Relaxed structures: SiO2

In SiO2, every Si atom was replaced by Ge or Sn. Each began in the structure of SiO2, and the atoms and the lattice relaxed within its symmetry.

SiO2 (Fddd), relaxed in PBEsol (VASP):
{"group": "Fddd", "origin": 2, "cell": {"a": 4.738, "b": 9.483, "c": 14.802}, "sites": [["O", "16d", 0, 0, 0.5], ["O", "16f", 0.125, 0.3109, 0.125], ["Si", "16g", 0.125, 0.125, 0.4381]]}

SnO2 (Fddd), unstable to distortion according to a learned potential, relaxed in PBEsol (VASP):
{"group": "Fddd", "origin": 2, "cell": {"a": 5.659, "b": 11.324, "c": 17.148}, "sites": [["O", "16d", 0, 0, 0.5], ["O", "16f", 0.125, 0.3025, 0.125], ["Sn", "16g", 0.125, 0.125, 0.4369]]}
